Relaxed structures: MgF2

One point defect at a time was put into MgF2: Mg vacancy; F interstitial; H interstitial. The perfect cell has 24 atoms. Its lattice was held, and the atoms relaxed.

A neutral Mg vacancy in MgF2 (P42/mnm), 24-atom cell, spin-polarized, relaxed in PBEsol:
{"group": "Immm", "cell": {"a": 6.56, "b": 6.56, "c": 12.249}, "sites": [["F", "4e", 0.1988, 0, 0], ["F", "4f", 0.166, 0, 0.5], ["F", "8l", 0, 0.2935, 0.1358], ["F", "8l", 0, 0.3033, 0.3738], ["F", "8m", 0.198, 0, 0.2464], ["Mg", "2b", 0, 0.5, 0.5], ["Mg", "4i", 0, 0, 0.1209], ["Mg", "4i", 0, 0, 0.3657], ["Mg", "4j", 0, 0.5, 0.2484]]}

A neutral F interstitial in MgF2 (P42/mnm), 24-atom cell, spin-polarized, relaxed in PBEsol:
25
Lattice="4.6389 -4.6389 0 4.6389 4.6389 0 -4.6389 0 6.1247" pbc="T T T"
F 3.229 3.182 0.016
F 5.036 -1.593 1.025
F 3.702 -3.762 1.512
Mg 2.289 -2.346 1.512
F 0.887 -0.945 1.512
F 3.743 0.837 1.512
Mg 2.328 2.254 1.512
F 6.173 -0.458 1.999
F 3.208 -1.375 3.031
Mg -0.013 -0.07 3.027
F 1.399 1.352 3.008
F 1.299 -3.077 3.123
Mg 4.582 0.072 3.122
F 3.357 3.038 3.108
F -0.932 0.92 4.477
Mg 2.325 -2.281 4.584
F 0.923 -0.871 4.592
Mg 2.223 2.256 4.564
F 0.811 3.657 4.557
F 3.663 0.877 4.672
F -1.621 -1.355 6.025
Mg -0.13 0 6.028
F -3.094 1.223 6.041
F 1.317 1.374 6.118
Mg 0.013 4.595 6.122

A neutral H interstitial in MgF2 (P42/mnm), 24-atom cell, spin-polarized, relaxed in PBEsol:
{"group": "I-4", "cell": {"a": 6.56, "c": 12.249}, "sites": [["F", "8g", 0.0512, 0.7497, 0.6847], ["F", "8g", 0.0536, 0.7543, 0.9363], ["F", "8g", 0.0551, 0.7231, 0.4348], ["F", "8g", 0.056, 0.7565, 0.1898], ["H", "2b", 0, 0, 0.5], ["Mg", "8g", 0.2455, 0.7534, 0.8113], ["Mg", "8g", 0.2463, 0.7509, 0.0621]]}
